Computed properties of Na2CdPb (Cmcm)

Na2CdPb was derived from Cs2CdPb (Cmcm) by replacing Cs by Na.

The geometry is from PBEsol (VASP, 450 eV cutoff) under symmetry constraints. Values from the machine-learned potential PET-MAD-S 1.6 and r2SCAN (VASP) follow a separate relaxation.

Computing times, on virtual CPUs of a shared Intel Xeon server
Method | k-points | One run
PBEsol (VASP) | 7×7×7 | 3.5 min on 1 CPU
r2SCAN (VASP) | 7×7×7 | 1.8 min on 6 CPUs
HSE06 (VASP) | 4×4×4 | 9.7 min on 16 CPUs
PET-MAD-S 1.6 | n/a | under 1 s on 1 CPU
One run is the wall time to compute the 8-atom cell from scratch, at fixed geometry with those k-points, plus any analysis of its bands, orbitals and charges, which differs between methods.

The density of states is a broadened average over interpolated bands, and can be 20% or more from the value at the Fermi level itself.

The crystal is orthorhombic (Cmcm). Its primitive cell in POSCAR format:
Na2CdPb
1.0
4.833 -3.9781 0
4.833 3.9781 0
0 0 5.8417
Cd Na Pb
2 4 2
Direct
0 0 0
0 0 0.5
0.8441 0.5227 0.25
0.1559 0.4773 0.75
0.5227 0.8441 0.75
0.4773 0.1559 0.25
0.3182 0.6818 0.25
0.6818 0.3182 0.75

Property | PBEsol | PET-MAD-S 1.6 | r2SCAN
Formation energy (eV/atom) | −0.135 | −0.232 | −0.226
Volume per atom (Å³) | 28.08 | 29.29 | 28.89
Bulk modulus (GPa) | 19 | 18 | n/a
Density of states at E_F (states/eV per atom) | 0.30 | n/a | 0.24
Shear modulus (GPa) | 10 | 11 | n/a
Debye temperature from elasticity (K) | 150 | 155 | n/a

It has no band gap in PBEsol, and the states at the Fermi level are mainly Pb p and Cd p.

At 0 K, PET-MAD-S 1.6 finds no imaginary vibration in a supercell of 64 atoms.